Trigonal Ba2Pt6GaAs from first principles

The starting structure is a calculated one from the Alexandria database (agm004926162).

The geometry is from r2SCAN (our DFT code, 500 eV cutoff) under symmetry constraints. Values from PBEsol (our DFT code) and the machine-learned potential PET-OMat-S follow a separate relaxation.

Computing times, on virtual CPUs of a shared AMD EPYC server
Method | k-points | One run
r2SCAN (our DFT code) | 6×6×6 | 94 s on 1 CPU
r2SCAN (VASP) | 6×6×6 | not given
PBEsol (our DFT code) | 6×6×6 | 58 s on 1 CPU
r2SCAN+SOC (our DFT code) | 6×6×6 | 96 s on 2 CPUs
HSE06 (our DFT code) | 6×6×6 | 52 s on 8 CPUs
PET-OMat-S | n/a | under 1 s on 1 CPU
One run is the wall time to compute the 10-atom cell from scratch, at fixed geometry with those k-points, plus any analysis of its bands, orbitals and charges, which differs between methods.

The density of states is a broadened average over interpolated bands, and can be 20% or more from the value at the Fermi level itself.

The crystal is trigonal, R-3m (No. 166, hexagonal axes), with a = 6.692 Å, c = 16.925 Å. Its sites are Ga 3a (0, 0, 0); As 3b (0, 0, 1/2); Ba 6c (0, 0, 0.2896); Pt 18h (0.1345, 0.2689, 0.1177).

Property | r2SCAN | PBEsol | PET-OMat-S
Formation energy (eV/atom) | −0.778 | −0.643 | −0.673
Volume per atom (Å³) | 21.88 | 21.43 | 22.51
Bulk modulus (GPa) | n/a | 117 | 98
Density of states at E_F (states/eV per atom) | 0.40 | 0.44 | n/a
Shear modulus (GPa) | n/a | 29 | 25
Debye temperature from elasticity (K) | n/a | 185 | 175
Highest phonon at Γ (cm⁻¹) | n/a | 288 | 265

It has no band gap in r2SCAN, and the states at the Fermi level are mainly Pt d. It has none in HSE06 either.

At 0 K, PBEsol finds no imaginary vibration at the zone centre.